Relaxed structures: SnSiGe2

In SnSiGe2, one Ge atom in 24 (site 2 of 8) was replaced by As or Bi. All runs used one cell of 48 atoms, in which the atoms and the lattice relaxed.

As substituting for Ge (site 2 of 8) in SnSiGe2 (P3m1), 1 in 24, relaxed in r2SCAN:
{"group": "P31m", "cell": {"a": 7.126, "c": 27.284}, "sites": [["As", "1a", 0, 0, 0.9983], ["Ge", "1a", 0, 0, 0.2687], ["Ge", "1a", 0, 0, 0.4999], ["Ge", "1a", 0, 0, 0.7318], ["Ge", "2b", "1/3", "2/3", 0.2682], ["Ge", "2b", "1/3", "2/3", 0.5], ["Ge", "2b", "1/3", "2/3", 0.7315], ["Ge", "2b", "1/3", "2/3", 0.9985], ["Ge", "3c", 0, 0.6637, 0.8647], ["Ge", "3c", 0, 0.6666, 0.3839], ["Ge", "3c", 0, 0.6668, 0.6161], ["Ge", "3c", 0, 0.6679, 0.1342], ["Si", "1a", 0, 0, 0.4109], ["Si", "1a", 0, 0, 0.6433], ["Si", "2b", "1/3", "2/3", 0.4109], ["Si", "2b", "1/3", "2/3", 0.6431], ["Si", "3c", 0, 0.6664, 0.2948], ["Si", "3c", 0, 0.6667, 0.5271], ["Sn", "1a", 0, 0, 0.1712], ["Sn", "1a", 0, 0, 0.8987], ["Sn", "2b", "1/3", "2/3", 0.1705], ["Sn", "2b", "1/3", "2/3", 0.9015], ["Sn", "3c", 0, 0.6629, 0.0376], ["Sn", "3c", 0, 0.6662, 0.7678]]}

As substituting for Ge (site 2 of 8) in SnSiGe2 (P3m1), 1 in 24, relaxed in PBEsol:
{"group": "P31m", "cell": {"a": 7.108, "c": 27.207}, "sites": [["As", "1a", 0, 0, 0.0015], ["Ge", "1a", 0, 0, 0.2692], ["Ge", "1a", 0, 0, 0.5001], ["Ge", "1a", 0, 0, 0.7304], ["Ge", "2b", "1/3", "2/3", 0.0013], ["Ge", "2b", "1/3", "2/3", 0.2696], ["Ge", "2b", "1/3", "2/3", 0.5001], ["Ge", "2b", "1/3", "2/3", 0.7309], ["Ge", "3c", 0, 0.3321, 0.8652], ["Ge", "3c", 0, 0.3332, 0.3845], ["Ge", "3c", 0, 0.3334, 0.6156], ["Ge", "3c", 0, 0.3363, 0.1357], ["Si", "1a", 0, 0, 0.3577], ["Si", "1a", 0, 0, 0.5893], ["Si", "2b", "1/3", "2/3", 0.358], ["Si", "2b", "1/3", "2/3", 0.5892], ["Si", "3c", 0, 0.3332, 0.4736], ["Si", "3c", 0, 0.3337, 0.7048], ["Sn", "1a", 0, 0, 0.101], ["Sn", "1a", 0, 0, 0.8279], ["Sn", "2b", "1/3", "2/3", 0.0982], ["Sn", "2b", "1/3", "2/3", 0.8286], ["Sn", "3c", 0, 0.3338, 0.2324], ["Sn", "3c", 0, 0.3369, 0.9618]]}

Bi substituting for Ge (site 2 of 8) in SnSiGe2 (P3m1), 1 in 24, relaxed in r2SCAN:
{"group": "P31m", "cell": {"a": 7.153, "c": 27.436}, "sites": [["Bi", "1a", 0, 0, 0.0026], ["Ge", "1a", 0, 0, 0.2686], ["Ge", "1a", 0, 0, 0.5001], ["Ge", "1a", 0, 0, 0.7312], ["Ge", "2b", "1/3", "2/3", 0.0016], ["Ge", "2b", "1/3", "2/3", 0.2706], ["Ge", "2b", "1/3", "2/3", 0.5001], ["Ge", "2b", "1/3", "2/3", 0.7296], ["Ge", "3c", 0, 0.3328, 0.3847], ["Ge", "3c", 0, 0.3328, 0.6154], ["Ge", "3c", 0, 0.3365, 0.8634], ["Ge", "3c", 0, 0.3418, 0.1376], ["Si", "1a", 0, 0, 0.3571], ["Si", "1a", 0, 0, 0.5886], ["Si", "2b", "1/3", "2/3", 0.3583], ["Si", "2b", "1/3", "2/3", 0.5888], ["Si", "3c", 0, 0.3327, 0.704], ["Si", "3c", 0, 0.333, 0.4733], ["Sn", "1a", 0, 0, 0.1091], ["Sn", "1a", 0, 0, 0.8291], ["Sn", "2b", "1/3", "2/3", 0.099], ["Sn", "2b", "1/3", "2/3", 0.8265], ["Sn", "3c", 0, 0.3365, 0.2341], ["Sn", "3c", 0, 0.3606, 0.9592]]}

Bi substituting for Ge (site 2 of 8) in SnSiGe2 (P3m1), 1 in 24, relaxed in PBEsol:
{"group": "P31m", "cell": {"a": 7.136, "c": 27.352}, "sites": [["Bi", "1a", 0, 0, 0.0026], ["Ge", "1a", 0, 0, 0.2692], ["Ge", "1a", 0, 0, 0.5001], ["Ge", "1a", 0, 0, 0.7304], ["Ge", "2b", "1/3", "2/3", 0.0017], ["Ge", "2b", "1/3", "2/3", 0.2714], ["Ge", "2b", "1/3", "2/3", 0.5001], ["Ge", "2b", "1/3", "2/3", 0.7288], ["Ge", "3c", 0, 0.6577, 0.1379], ["Ge", "3c", 0, 0.6635, 0.8628], ["Ge", "3c", 0, 0.6672, 0.6149], ["Ge", "3c", 0, 0.6673, 0.3851], ["Si", "1a", 0, 0, 0.3578], ["Si", "1a", 0, 0, 0.5887], ["Si", "2b", "1/3", "2/3", 0.3593], ["Si", "2b", "1/3", "2/3", 0.5889], ["Si", "3c", 0, 0.667, 0.4738], ["Si", "3c", 0, 0.6674, 0.7037], ["Sn", "1a", 0, 0, 0.1091], ["Sn", "1a", 0, 0, 0.8283], ["Sn", "2b", "1/3", "2/3", 0.0988], ["Sn", "2b", "1/3", "2/3", 0.8256], ["Sn", "3c", 0, 0.639, 0.9587], ["Sn", "3c", 0, 0.6634, 0.2344]]}
